Relaxed structures: BAs

One point defect at a time was put into BAs: As vacancy; B vacancy. The perfect cell has 36 atoms. Its lattice was held, and the atoms relaxed.

A neutral As vacancy in BAs (P63mc), 36-atom cell, spin-polarized, relaxed in PBEsol (VASP):
{"group": "R3m", "cell": {"a": 10.084, "c": 16.694}, "sites": [["As", "3a", 0, 0, 0.0704], ["As", "3a", 0, 0, 0.7362], ["As", "9b", 0.1106, 0.2211, 0.2387], ["As", "9b", 0.1109, 0.2219, 0.569], ["As", "9b", 0.1111, 0.2222, 0.9031], ["As", "18c", 0.0031, 0.3351, 0.0696], ["B", "3a", 0, 0, 0.2747], ["B", "3a", 0, 0, 0.6117], ["B", "3a", 0, 0, 0.9454], ["B", "9b", 0.0988, 0.5494, 0.114], ["B", "9b", 0.1109, 0.5555, 0.4453], ["B", "9b", 0.111, 0.222, 0.1127], ["B", "18c", 0.0001, 0.3335, 0.2786]]}

A neutral B vacancy in BAs (P63mc), 36-atom cell, spin-polarized, relaxed in PBEsol (VASP):
{"group": "R3m", "cell": {"a": 10.084, "c": 16.694}, "sites": [["As", "3a", 0, 0, 0.0699], ["As", "3a", 0, 0, 0.3984], ["As", "3a", 0, 0, 0.7372], ["As", "9b", 0.1096, 0.2193, 0.2364], ["As", "9b", 0.1105, 0.2209, 0.5696], ["As", "9b", 0.1108, 0.5554, 0.5702], ["As", "18c", 0.0004, 0.3343, 0.0704], ["B", "3a", 0, 0, 0.6128], ["B", "3a", 0, 0, 0.9456], ["B", "9b", 0.1097, 0.2193, 0.4456], ["B", "9b", 0.1099, 0.5549, 0.7792], ["B", "9b", 0.1109, 0.5554, 0.4456], ["B", "18c", 0.0001, 0.3312, 0.2792]]}
